Computed properties of Al3SbAs2 (Cmc21)

This crystal was built from AlSb (P63mc) by replacing 66.7% of the Sb by As in an ordered pattern.

PBEsol: plane-wave DFT (VASP), gave the structure
PBE0@PBE: hybrid DFT (GPAW), at the PBEsol geometry
PET-MAD-S 1.6: machine-learned potential, relaxed for itself
r2SCAN: meta-GGA DFT (GPAW), at the PBEsol geometry

The crystal is orthorhombic (Cmc21). Its primitive cell in extended XYZ format, in Å:
12
Lattice="0 -6.7706 0 6.1773 0 3.5664 -6.1777 0 3.5671" pbc="T T T"
Al 1.928 -3.506 1.113
Al 0.106 -3.323 4.682
Al -2.07 -3.323 1.318
Al 2.069 -6.708 5.816
Al -0.106 -6.708 2.451
Al 4.249 -0.121 2.453
Sb 2.036 -0.851 1.176
Sb 4.141 -4.237 2.391
As 0.047 -0.845 4.738
As -2.051 -0.845 1.239
As 2.051 -4.23 5.895
As -0.047 -4.23 2.396

Band gap (eV): PBEsol gives 1.38, PBE0@PBE gives 2.72, r2SCAN gives 1.81
Formation energy (eV/atom): PBEsol gives −0.310, PET-MAD-S 1.6 gives −0.470
Volume per atom (Å³): PBEsol gives 24.86, PET-MAD-S 1.6 gives 25.00
Mean static permittivity: PBEsol gives 12.3
Bulk modulus (GPa): PBEsol gives 65, PET-MAD-S 1.6 gives 62
Harmonic-mean hole mass (m_e): PBEsol gives 0.26, r2SCAN gives 0.30

In PBEsol the gap is nearly direct in this ordered cell; the valence edge is mainly As p and Sb p.

At 0 K, PBEsol finds no imaginary vibration at the zone centre. Its PBEsol energy of mixing from AlSb and AlAs in the P63mc structure is +12 meV/atom.

Computing times, on virtual CPUs of a shared server
Method | k-points | One run
PBEsol (VASP) | 4×4×4 | not given
r2SCAN (GPAW) | 4×4×4 | 7.7 min on 4 CPUs
PBE0@PBE (GPAW) | 2×2×2 | 97 s on 2 CPUs
PET-MAD-S 1.6 | n/a | under 1 s on 1 CPU
One run is the wall time to compute the 12-atom cell from scratch, at fixed geometry with those k-points, plus any analysis of its bands, orbitals and charges, which differs between methods.